TaZrCrRu (P4mm)

TaZrCrRu was derived from TaNbCrRu (P4mm) by replacing Nb by Zr.

Our DFT code relaxed the cell in r2SCAN, with our DFT code's soft PAW datasets, plane waves to 500 eV, Gaussian smearing of 0.1 eV. That geometry also served for AM05+SOC (VASP). A copy was also relaxed with the hybrid HSE06 (our DFT code) and PBEsol (our DFT code).

Computing times, on virtual CPUs of a shared AMD EPYC server
Method | k-points | One run
r2SCAN (our DFT code) | 12×12×6 | 91 s on 1 CPU
r2SCAN (VASP) | 12×12×6 | not given
PBEsol (our DFT code) | 12×12×6 | 58 s on 1 CPU
AM05+SOC (VASP) | 12×12×6 | not given
r2SCAN+rVV10 (VASP) | 12×12×6 | not given
HSE06 (our DFT code) | 10×10×5 | 56 s on 6 CPUs
PBEsol+DMFT (w2dynamics) | 16×16×8 | not given
One run is the wall time to compute the 4-atom cell from scratch, at fixed geometry with those k-points, plus any analysis of its bands, orbitals and charges, which differs between methods. DMFT's k-points and times are for primitive cells, which can have fewer atoms, and one run covers its bands and all the iterations of its loop.

r2SCAN tends to overstate a metal's moments. The Fermi velocity is from interpolated bands, which at times puts it 10 to 20% too low. HSE06 tends to make a metal's bands too wide and its moments too large, so a GGA is often nearer to measurement. The density of states is a broadened average over interpolated bands, and can be 20% or more from the value at the Fermi level itself. Bulk TaZrCrRu was computed with parallel spins. At its relaxed geometry under PBEsol, one antiparallel start ends within 15 meV per magnetic atom, so the true order is left open. That test may not hold for r2SCAN, which finds much larger moments.

Property | r2SCAN | HSE06 | PBEsol | AM05+SOC
Formation energy (eV/atom) | −0.239 | −0.218 | −0.236 | n/a
Spin moment per atom (μB) | 0.20 | 0.22 | 0.12 | 0.13
Volume per atom (Å³) | 16.17 | 16.29 | 15.69 | n/a
Bulk modulus (GPa) | n/a | n/a | 208 | n/a
Density of states at E_F (states/eV per atom) | 0.53 | 0.33 | 0.71 | 0.75
Shear modulus (GPa) | n/a | n/a | 87 | n/a
Debye temperature from elasticity (K) | n/a | n/a | 370 | n/a
Highest phonon at Γ (cm⁻¹) | 264 | 266 | 265 | n/a
Mean Fermi velocity (10⁵ m/s) | 4.4 | n/a | 3.9 | n/a

It has no band gap in r2SCAN. It has none in HSE06 either. RPA@PBEsol in the program VASP has no result, as its orbitals don't keep the cell's spin state. Dynamical mean-field theory (PBEsol+DMFT in w2dynamics; U = 4.5 eV and J = 0.7 eV on Cr d; U = 4.7 eV and J = 0.62 eV on Ru d) describes the paramagnet at 600 K. Such results depend on U and J. The paramagnet is a Fermi liquid. It has a mass enhancement of 1.4 and no large unscreened d moment.

At 0 K, r2SCAN finds no imaginary vibration at the zone centre.

The crystal is tetragonal (P4mm). Its primitive cell in extended XYZ format, in Å:
4
Lattice="3.1635 0 0 0 3.1635 0 0 0 6.4632" pbc="T T T"
Cr 1.582 1.582 1.47
Zr 0 0 3.147
Ru 1.582 1.582 4.868
Ta 0 0 6.429